Relaxed structures: Ta2NbVC3

In Ta2NbVC3 at 10 GPa, every V atom was replaced by Ti, Mo or W. Each began in the structure of Ta2NbVC3, and the atoms and the lattice relaxed at 10 GPa within its symmetry.

Ta2NbTiC3 (R3m), at 10 GPa, relaxed in PBEsol (VASP):
{"group": "R3m", "cell": {"a": 3.068, "c": 29.718}, "sites": [["C", "3a", 0, 0, 0], ["C", "3a", 0, 0, 0.2468], ["C", "3a", 0, 0, 0.7544], ["Nb", "3a", 0, 0, 0.8729], ["Ta", "3a", 0, 0, 0.3781], ["Ta", "3a", 0, 0, 0.6229], ["Ti", "3a", 0, 0, 0.1249]]}

Ta2NbMoC3 (R3m), at 10 GPa, relaxed in PBEsol (VASP):
{"group": "R3m", "cell": {"a": 3.075, "c": 29.492}, "sites": [["C", "3a", 0, 0, 0.0007], ["C", "3a", 0, 0, 0.2463], ["C", "3a", 0, 0, 0.7554], ["Mo", "3a", 0, 0, 0.1246], ["Nb", "3a", 0, 0, 0.8725], ["Ta", "3a", 0, 0, 0.3785], ["Ta", "3a", 0, 0, 0.6221]]}

Ta2NbWC3 (R3m), at 10 GPa, relaxed in PBEsol (VASP):
{"group": "R3m", "cell": {"a": 3.073, "c": 29.585}, "sites": [["C", "3a", 0, 0, 0.0006], ["C", "3a", 0, 0, 0.2464], ["C", "3a", 0, 0, 0.7548], ["Nb", "3a", 0, 0, 0.8728], ["Ta", "3a", 0, 0, 0.3782], ["Ta", "3a", 0, 0, 0.6221], ["W", "3a", 0, 0, 0.125]]}
